MnRhP4 (P2/m)

The starting structure is that of RuAs2 (Pnnm), with Ru replaced by equal parts of Mn and Rh and As replaced by P in one ordered arrangement.

Structure relaxed by LDA in a DFT program. Relaxed separately: the machine-learned potential MACE-MPA-0 and r2SCAN.

Computing times, on virtual CPUs of a shared Intel Xeon (Granite Rapids) server
Method | k-points | One run
LDA | 7×13×6 | 73 s on 4 CPUs
r2SCAN | 7×13×6 | 84 s on 4 CPUs
MACE-MPA-0 | n/a | under 1 s on 1 CPU
One run is the wall time to compute the 6-atom cell from scratch, at fixed geometry with those k-points, plus any analysis of its bands, orbitals and charges, which differs between methods.

The density of states is a broadened average over interpolated bands, and can be 20% or more from the value at the Fermi level itself. The formation energy's elemental references include antiferromagnetic fcc Mn and orthorhombic P. The spins were started parallel, and another order may lie lower.

The crystal is monoclinic (P2/m). Its primitive cell in extended XYZ format, in Å:
6
Lattice="5.0226 0 -0.001 0 2.7656 0 -0.001 0 5.7121" pbc="T T T"
P 1.62 1.383 5.036
P 3.401 1.383 0.675
P 0.77 0 2.05
P 4.251 0 3.661
Mn 0 0 0
Rh 2.511 1.383 2.856

At 0 K, LDA finds no imaginary vibration at the zone centre.

Property | Method and value
Formation energy (eV/atom) | LDA gives −0.701, MACE-MPA-0 gives −0.567, r2SCAN gives −0.549
Spin moment per atom (μB) | LDA gives 0.01, r2SCAN gives 0.08
Volume per atom (Å³) | LDA gives 13.22, MACE-MPA-0 gives 13.96, r2SCAN gives 13.79
Bulk modulus (GPa) | MACE-MPA-0 gives 173
Density of states at E_F (states/eV per atom) | LDA gives 0.32, r2SCAN gives 0.25
Highest phonon at Γ (cm⁻¹) | LDA gives 471, MACE-MPA-0 gives 396

It has no band gap in LDA.